Monoclinic Li2BiAsO6 from first principles

Li2BiAsO6 was modelled from AgAsO3 (C2/m) by replacing 50% of the As by Bi in an ordered pattern, then replacing Ag by Li.

How was it computed?
r2SCAN: meta-GGA DFT (our DFT code), gave the structure
HSE06: hybrid DFT (our DFT code), relaxed for itself
PBEsol: plane-wave DFT (our DFT code), relaxed for itself

Computing times, on virtual CPUs of a shared AMD EPYC server
Method | k-points | One run
r2SCAN (our DFT code) | 6×6×5 | 75 s on 1 CPU
PBEsol (our DFT code) | 6×6×5 | 34 s on 1 CPU
SCAN (VASP) | 6×6×5 | not given
HSE06 (our DFT code) | 3×3×3 | 48 s on 1 CPU
sX-LDA (VASP) | 3×3×3 | not given
One run is the wall time to compute the 10-atom cell from scratch, at fixed geometry with those k-points, plus any analysis of its bands, orbitals and charges, which differs between methods. Semilocal runs correct the energies, forces and stresses of HSE06 (our DFT code) and sX-LDA (VASP) for a coarse k-mesh, and a single run's time leaves them out.

Spin-orbit coupling is left out of the properties listed below, though the crystal holds Bi. The HSE06 k-mesh is coarse, which can put its gap about 0.1 eV off.

Where are the atoms?
{"space_group": "C2 (No. 5)", "abc_angstrom": [5.249, 8.955, 5.27], "angles": [90, 114.19, 90], "sites": [["O", "4c", 0.2231, 0.5163, 0.2329], ["O", "4c", 0.2445, 0.8109, 0.2211], ["O", "4c", 0.2977, 0.1688, 0.2119], ["Bi", "2a", 0, 0.3308, 0], ["As", "2a", 0, 0.6695, 0], ["Li", "4c", 0.1568, 0.0038, 0.354]]}

What does the calculation predict?
Property | Method and value
Band gap (eV) | r2SCAN gives 2.10, HSE06 gives 3.37, PBEsol gives 1.59
Formation energy (eV/atom) | r2SCAN gives −1.490, HSE06 gives −1.367, PBEsol gives −1.439
Volume per atom (Å³) | r2SCAN gives 11.30, HSE06 gives 11.26, PBEsol gives 11.40
Mean static permittivity | PBEsol gives 10.8
Bulk modulus (GPa) | PBEsol gives 83

In r2SCAN the gap is indirect; the valence edge is mainly O p; the conduction edge is mainly O p and Bi s. The hybrid sX-LDA in the program VASP disagrees on the volume per atom, giving 10.36 Å³.

What is known of its stability?
At 0 K, r2SCAN finds no imaginary vibration at the zone centre.